Orthorhombic In3B3N4P2 from first principles

This crystal was modelled from Ga3B3N4As2 (Amm2; itself made from BN by substitution) by replacing Ga by In, then replacing As by P.

Method
VASP relaxed the cell in r2SCAN+D3(BJ), with PBE PAW potentials (B, N, P, In_d), a 520 eV cutoff, Gaussian smearing of 0.1 eV.

Computing times, on virtual CPUs of a shared Intel Xeon server
Method | k-points | One run
r2SCAN+D3(BJ) (VASP) | 11×11×6 | not given
r2SCAN+D3(BJ) (GPAW) | 11×11×6 | 62 min on 8 CPUs
One run is the wall time to compute the 12-atom cell from scratch, at fixed geometry with those k-points, plus any analysis of its bands, orbitals and charges, which differs between methods.

A machine-learned potential finds that this structure, once disturbed, distorts and gains at least 170 meV per atom. The formation energy's elemental references include orthorhombic P. The density of states is a broadened average over interpolated bands, and can be 20% or more from the value at the Fermi level itself.

Structure
data_In3B3N4P2
_symmetry_space_group_name_H-M 'Amm2'
_symmetry_Int_Tables_number 38
_cell_length_a 5.277
_cell_length_b 2.856
_cell_length_c 24.464
_cell_angle_alpha 90
_cell_angle_beta 90
_cell_angle_gamma 90
loop_
_atom_site_label
_atom_site_fract_x
_atom_site_fract_y
_atom_site_fract_z
B1 0 0 0.9673
B2 0.5 0 0.2245
B3 0.5 0 0.8123
N1 0 0 0.0242
N2 0.5 0 0.2819
N3 0 0 0.4378
N4 0.5 0 0.8686
In1 0 0 0.5816
In2 0 0 0.345
In3 0.5 0 0.4346
P1 0.5 0 0.6748
P2 0 0 0.6806

Properties
Property | r2SCAN+D3(BJ)
Formation energy (eV/atom) | −0.007
Volume per atom (Å³) | 15.36
Density of states within 0.4 eV of E_F (states/eV per atom) | 0.17

It has no band gap in r2SCAN+D3(BJ).